Relaxed structures: Cu2HOI

Hydrostatic pressure was applied to Cu2HOI. The atoms and the lattice relaxed at each pressure.

Cu2HOI (Pnma), at 4 GPa, relaxed in PBEsol:
{"group": "Pnma", "cell": {"a": 9.473, "b": 4.944, "c": 6.495}, "sites": [["Cu", "8d", 0.1566, 0.502, 0.4603], ["H", "4c", 0.0407, 0.25, 0.7629], ["I", "4c", 0.141, 0.25, 0.1083], ["O", "4c", 0.0232, 0.25, 0.6139]]}

Cu2HOI (Pnma), at 8 GPa, relaxed in PBEsol:
{"group": "Pnma", "cell": {"a": 7.134, "b": 5.002, "c": 7.401}, "sites": [["Cu", "8d", 0.186, 0.5061, 0.423], ["H", "4c", 0.1233, 0.25, 0.7193], ["I", "4c", 0.1, 0.25, 0.1379], ["O", "4c", 0.0588, 0.25, 0.6]]}

Cu2HOI (Pnma), at 16 GPa, relaxed in PBEsol:
{"group": "Pnma", "cell": {"a": 6.431, "b": 4.898, "c": 7.627}, "sites": [["Cu", "8d", 0.2094, 0.5048, 0.4292], ["H", "4c", 0.1204, 0.25, 0.7181], ["I", "4c", 0.0664, 0.25, 0.1529], ["O", "4c", 0.0579, 0.25, 0.5981]]}
